Relaxed structures: WCoPt2

In WCoPt2, one W atom in 9 was replaced by Zr or Hf. All runs used one cell of 36 atoms, in which the atoms and the lattice relaxed.

WCoPt2 (I4/mmm), spin-polarized, relaxed in r2SCAN+rVV10:
{"group": "I4/mmm", "cell": {"a": 3.787, "c": 7.839}, "sites": [["Co", "2b", 0, 0, 0.5], ["Pt", "4d", 0, 0.5, 0.25], ["W", "2a", 0, 0, 0]]}

Zr substituting for W in WCoPt2 (I4/mmm), 1 in 9, spin-polarized, relaxed in r2SCAN:
{"group": "I4/mmm", "cell": {"a": 11.456, "c": 7.869}, "sites": [["Co", "2b", 0, 0, 0.5], ["Co", "8h", 0.1745, 0.1745, 0], ["Co", "8j", 0, 0.338, 0.5], ["Pt", "4d", 0, 0.5, 0.25], ["Pt", "16k", 0.1665, 0.3335, 0.25], ["Pt", "16n", 0, 0.169, 0.256], ["W", "8h", 0.1663, 0.1663, 0.5], ["W", "8i", 0, 0.3278, 0], ["Zr", "2a", 0, 0, 0]]}

Zr substituting for W in WCoPt2 (I4/mmm), 1 in 9, spin-polarized, relaxed in PBEsol:
{"group": "I4/mmm", "cell": {"a": 11.353, "c": 7.815}, "sites": [["Co", "2b", 0, 0, 0.5], ["Co", "8h", 0.1749, 0.1749, 0], ["Co", "8j", 0, 0.3369, 0.5], ["Pt", "4d", 0, 0.5, 0.25], ["Pt", "16k", 0.1662, 0.3338, 0.25], ["Pt", "16n", 0, 0.1687, 0.256], ["W", "8h", 0.167, 0.167, 0.5], ["W", "8i", 0, 0.3275, 0], ["Zr", "2a", 0, 0, 0]]}

Zr substituting for W in WCoPt2 (I4/mmm), 1 in 9, spin-polarized, relaxed in r2SCAN+rVV10:
{"group": "I4/mmm", "cell": {"a": 11.415, "c": 7.846}, "sites": [["Co", "2b", 0, 0, 0.5], ["Co", "8h", 0.1741, 0.1741, 0], ["Co", "8j", 0, 0.3378, 0.5], ["Pt", "4d", 0, 0.5, 0.25], ["Pt", "16k", 0.1665, 0.3335, 0.25], ["Pt", "16n", 0, 0.169, 0.2559], ["W", "8h", 0.1665, 0.1665, 0.5], ["W", "8i", 0, 0.3281, 0], ["Zr", "2a", 0, 0, 0]]}

Hf substituting for W in WCoPt2 (I4/mmm), 1 in 9, spin-polarized, relaxed in r2SCAN:
{"group": "I4/mmm", "cell": {"a": 11.451, "c": 7.862}, "sites": [["Co", "2b", 0, 0, 0.5], ["Co", "8h", 0.1741, 0.1741, 0], ["Co", "8j", 0, 0.3376, 0.5], ["Hf", "2a", 0, 0, 0], ["Pt", "4d", 0, 0.5, 0.25], ["Pt", "16k", 0.1665, 0.3335, 0.25], ["Pt", "16n", 0, 0.1688, 0.2547], ["W", "8h", 0.1663, 0.1663, 0.5], ["W", "8i", 0, 0.3284, 0]]}

Hf substituting for W in WCoPt2 (I4/mmm), 1 in 9, spin-polarized, relaxed in PBEsol:
{"group": "I4/mmm", "cell": {"a": 11.351, "c": 7.807}, "sites": [["Co", "2b", 0, 0, 0.5], ["Co", "8h", 0.1747, 0.1747, 0], ["Co", "8j", 0, 0.3365, 0.5], ["Hf", "2a", 0, 0, 0], ["Pt", "4d", 0, 0.5, 0.25], ["Pt", "16k", 0.1662, 0.3338, 0.25], ["Pt", "16n", 0, 0.1685, 0.2549], ["W", "8h", 0.1668, 0.1668, 0.5], ["W", "8i", 0, 0.328, 0]]}

Hf substituting for W in WCoPt2 (I4/mmm), 1 in 9, spin-polarized, relaxed in r2SCAN+rVV10:
{"group": "I4/mmm", "cell": {"a": 11.41, "c": 7.839}, "sites": [["Co", "2b", 0, 0, 0.5], ["Co", "8h", 0.1736, 0.1736, 0], ["Co", "8j", 0, 0.3374, 0.5], ["Hf", "2a", 0, 0, 0], ["Pt", "4d", 0, 0.5, 0.25], ["Pt", "16k", 0.1665, 0.3335, 0.25], ["Pt", "16n", 0, 0.1687, 0.2546], ["W", "8h", 0.1664, 0.1664, 0.5], ["W", "8i", 0, 0.3287, 0]]}
